Relaxed structures: ZrSn2S2Se4

In ZrSn2S2Se4, every Sn atom was replaced by Ti or Hf. Each began in the structure of ZrSn2S2Se4, and the atoms and the lattice relaxed within its symmetry.

ZrSn2S2Se4 (P3m1), relaxed in optB86b-vdW (VASP):
{"group": "P3m1", "cell": {"a": 3.775, "c": 18.185}, "sites": [["S", "1b", "1/3", "2/3", 0.083], ["S", "1b", "1/3", "2/3", 0.749], ["Se", "1b", "1/3", "2/3", 0.4207], ["Se", "1c", "2/3", "1/3", 0.2419], ["Se", "1c", "2/3", "1/3", 0.5844], ["Se", "1c", "2/3", "1/3", 0.9137], ["Sn", "1a", 0, 0, 0.0025], ["Sn", "1a", 0, 0, 0.3312], ["Zr", "1a", 0, 0, 0.6735]]}

ZrSn2S2Se4 (P3m1), relaxed in LDA (SIESTA):
{"group": "P3m1", "cell": {"a": 3.743, "c": 17.524}, "sites": [["S", "1b", "1/3", "2/3", 0.0871], ["S", "1b", "1/3", "2/3", 0.7509], ["Se", "1b", "1/3", "2/3", 0.4226], ["Se", "1c", "2/3", "1/3", 0.2378], ["Se", "1c", "2/3", "1/3", 0.5822], ["Se", "1c", "2/3", "1/3", 0.9118], ["Sn", "1a", 0, 0, 0.0037], ["Sn", "1a", 0, 0, 0.3303], ["Zr", "1a", 0, 0, 0.6737]]}

ZrTi2S2Se4 (P3m1), relaxed in r2SCAN+D3(BJ) (our DFT code):
{"group": "P3m1", "cell": {"a": 3.585, "c": 17.92}, "sites": [["S", "1b", "1/3", "2/3", 0.079], ["S", "1b", "1/3", "2/3", 0.7549], ["Se", "1b", "1/3", "2/3", 0.4117], ["Se", "1c", "2/3", "1/3", 0.244], ["Se", "1c", "2/3", "1/3", 0.58], ["Se", "1c", "2/3", "1/3", 0.9213], ["Ti", "1a", 0, 0, 0.0075], ["Ti", "1a", 0, 0, 0.3279], ["Zr", "1a", 0, 0, 0.6736]]}

ZrTi2S2Se4 (P3m1), relaxed in rVV10 (our DFT code):
{"group": "P3m1", "cell": {"a": 3.624, "c": 18.003}, "sites": [["S", "1b", "1/3", "2/3", 0.0795], ["S", "1b", "1/3", "2/3", 0.7558], ["Se", "1b", "1/3", "2/3", 0.4131], ["Se", "1c", "2/3", "1/3", 0.2428], ["Se", "1c", "2/3", "1/3", 0.5791], ["Se", "1c", "2/3", "1/3", 0.9197], ["Ti", "1a", 0, 0, 0.0079], ["Ti", "1a", 0, 0, 0.328], ["Zr", "1a", 0, 0, 0.6742]]}

ZrTi2S2Se4 (P3m1), relaxed in optB86b-vdW (VASP):
{"group": "P3m1", "cell": {"a": 3.563, "c": 17.865}, "sites": [["S", "1b", "1/3", "2/3", 0.0806], ["S", "1b", "1/3", "2/3", 0.7565], ["Se", "1b", "1/3", "2/3", 0.4139], ["Se", "1c", "2/3", "1/3", 0.2425], ["Se", "1c", "2/3", "1/3", 0.5779], ["Se", "1c", "2/3", "1/3", 0.9192], ["Ti", "1a", 0, 0, 0.0077], ["Ti", "1a", 0, 0, 0.3282], ["Zr", "1a", 0, 0, 0.6736]]}

ZrTi2S2Se4 (P3m1), relaxed in HSE06+D3(BJ) (our DFT code):
{"group": "P3m1", "cell": {"a": 3.528, "c": 17.243}, "sites": [["S", "1b", "1/3", "2/3", 0.0822], ["S", "1b", "1/3", "2/3", 0.7584], ["Se", "1b", "1/3", "2/3", 0.4155], ["Se", "1c", "2/3", "1/3", 0.2413], ["Se", "1c", "2/3", "1/3", 0.5758], ["Se", "1c", "2/3", "1/3", 0.918], ["Ti", "1a", 0, 0, 0.0071], ["Ti", "1a", 0, 0, 0.3284], ["Zr", "1a", 0, 0, 0.6733]]}

ZrTi2S2Se4 (P3m1), relaxed in LDA (SIESTA):
{"group": "P3m1", "cell": {"a": 3.511, "c": 17.267}, "sites": [["S", "1b", "1/3", "2/3", 0.0828], ["S", "1b", "1/3", "2/3", 0.7591], ["Se", "1b", "1/3", "2/3", 0.4165], ["Se", "1c", "2/3", "1/3", 0.2402], ["Se", "1c", "2/3", "1/3", 0.5748], ["Se", "1c", "2/3", "1/3", 0.9168], ["Ti", "1a", 0, 0, 0.0077], ["Ti", "1a", 0, 0, 0.3284], ["Zr", "1a", 0, 0, 0.6737]]}

ZrHf2S2Se4 (P3m1), relaxed in r2SCAN+D3(BJ) (our DFT code):
{"group": "P3m1", "cell": {"a": 3.723, "c": 18.264}, "sites": [["Hf", "1a", 0, 0, 0.0031], ["Hf", "1a", 0, 0, 0.3313], ["S", "1b", "1/3", "2/3", 0.078], ["S", "1b", "1/3", "2/3", 0.7499], ["Se", "1b", "1/3", "2/3", 0.4172], ["Se", "1c", "2/3", "1/3", 0.2454], ["Se", "1c", "2/3", "1/3", 0.5852], ["Se", "1c", "2/3", "1/3", 0.916], ["Zr", "1a", 0, 0, 0.6738]]}

ZrHf2S2Se4 (P3m1), relaxed in rVV10 (our DFT code):
{"group": "P3m1", "cell": {"a": 3.762, "c": 18.238}, "sites": [["Hf", "1a", 0, 0, 0.0035], ["Hf", "1a", 0, 0, 0.3311], ["S", "1b", "1/3", "2/3", 0.0793], ["S", "1b", "1/3", "2/3", 0.7512], ["Se", "1b", "1/3", "2/3", 0.4189], ["Se", "1c", "2/3", "1/3", 0.2434], ["Se", "1c", "2/3", "1/3", 0.5838], ["Se", "1c", "2/3", "1/3", 0.9143], ["Zr", "1a", 0, 0, 0.6745]]}

ZrHf2S2Se4 (P3m1), relaxed in optB86b-vdW (VASP):
{"group": "P3m1", "cell": {"a": 3.704, "c": 18.186}, "sites": [["Hf", "1a", 0, 0, 0.0034], ["Hf", "1a", 0, 0, 0.3314], ["S", "1b", "1/3", "2/3", 0.0796], ["S", "1b", "1/3", "2/3", 0.7514], ["Se", "1b", "1/3", "2/3", 0.4191], ["Se", "1c", "2/3", "1/3", 0.2437], ["Se", "1c", "2/3", "1/3", 0.5832], ["Se", "1c", "2/3", "1/3", 0.9144], ["Zr", "1a", 0, 0, 0.6739]]}

ZrHf2S2Se4 (P3m1), relaxed in HSE06+D3(BJ) (our DFT code):
{"group": "P3m1", "cell": {"a": 3.676, "c": 17.607}, "sites": [["Hf", "1a", 0, 0, 0.0029], ["Hf", "1a", 0, 0, 0.3318], ["S", "1b", "1/3", "2/3", 0.0816], ["S", "1b", "1/3", "2/3", 0.7528], ["Se", "1b", "1/3", "2/3", 0.4217], ["Se", "1c", "2/3", "1/3", 0.242], ["Se", "1c", "2/3", "1/3", 0.5816], ["Se", "1c", "2/3", "1/3", 0.912], ["Zr", "1a", 0, 0, 0.6736]]}

ZrTi2S2Se4 (P3m1), held on the lattice of ZrSn2S2Se4, relaxed in r2SCAN+D3(BJ) (our DFT code):
{"group": "P3m1", "cell": {"a": 3.765, "c": 18.328}, "sites": [["S", "1b", "1/3", "2/3", 0.074], ["S", "1b", "1/3", "2/3", 0.748], ["Se", "1b", "1/3", "2/3", 0.4058], ["Se", "1c", "2/3", "1/3", 0.2494], ["Se", "1c", "2/3", "1/3", 0.5853], ["Se", "1c", "2/3", "1/3", 0.9276], ["Ti", "1a", 0, 0, 0.0089], ["Ti", "1a", 0, 0, 0.3278], ["Zr", "1a", 0, 0, 0.6731]]}

ZrTi2S2Se4 (P3m1), held on the lattice of ZrSn2S2Se4, relaxed in rVV10 (our DFT code):
{"group": "P3m1", "cell": {"a": 3.839, "c": 18.11}, "sites": [["S", "1b", "1/3", "2/3", 0.0743], ["S", "1b", "1/3", "2/3", 0.7492], ["Se", "1b", "1/3", "2/3", 0.4082], ["Se", "1c", "2/3", "1/3", 0.2481], ["Se", "1c", "2/3", "1/3", 0.5837], ["Se", "1c", "2/3", "1/3", 0.9252], ["Ti", "1a", 0, 0, 0.0093], ["Ti", "1a", 0, 0, 0.3283], ["Zr", "1a", 0, 0, 0.6738]]}

ZrTi2S2Se4 (P3m1), held on the lattice of ZrSn2S2Se4, relaxed in optB86b-vdW (VASP):
{"group": "P3m1", "cell": {"a": 3.776, "c": 18.171}, "sites": [["S", "1b", "1/3", "2/3", 0.0745], ["S", "1b", "1/3", "2/3", 0.7488], ["Se", "1b", "1/3", "2/3", 0.4081], ["Se", "1c", "2/3", "1/3", 0.2486], ["Se", "1c", "2/3", "1/3", 0.5836], ["Se", "1c", "2/3", "1/3", 0.9258], ["Ti", "1a", 0, 0, 0.0091], ["Ti", "1a", 0, 0, 0.3285], ["Zr", "1a", 0, 0, 0.6731]]}

ZrTi2S2Se4 (P3m1), held on the lattice of ZrSn2S2Se4, relaxed in HSE06+D3(BJ) (our DFT code):
{"group": "P3m1", "cell": {"a": 3.719, "c": 17.625}, "sites": [["S", "1b", "1/3", "2/3", 0.0765], ["S", "1b", "1/3", "2/3", 0.7513], ["Se", "1b", "1/3", "2/3", 0.41], ["Se", "1c", "2/3", "1/3", 0.2471], ["Se", "1c", "2/3", "1/3", 0.5814], ["Se", "1c", "2/3", "1/3", 0.924], ["Ti", "1a", 0, 0, 0.0081], ["Ti", "1a", 0, 0, 0.3287], ["Zr", "1a", 0, 0, 0.6729]]}

ZrTi2S2Se4 (P3m1), held on the lattice of ZrSn2S2Se4, relaxed in LDA (SIESTA):
{"group": "P3m1", "cell": {"a": 3.745, "c": 17.516}, "sites": [["S", "1b", "1/3", "2/3", 0.077], ["S", "1b", "1/3", "2/3", 0.7497], ["Se", "1b", "1/3", "2/3", 0.4101], ["Se", "1c", "2/3", "1/3", 0.2468], ["Se", "1c", "2/3", "1/3", 0.5802], ["Se", "1c", "2/3", "1/3", 0.925], ["Ti", "1a", 0, 0, 0.0102], ["Ti", "1a", 0, 0, 0.3286], ["Zr", "1a", 0, 0, 0.6724]]}
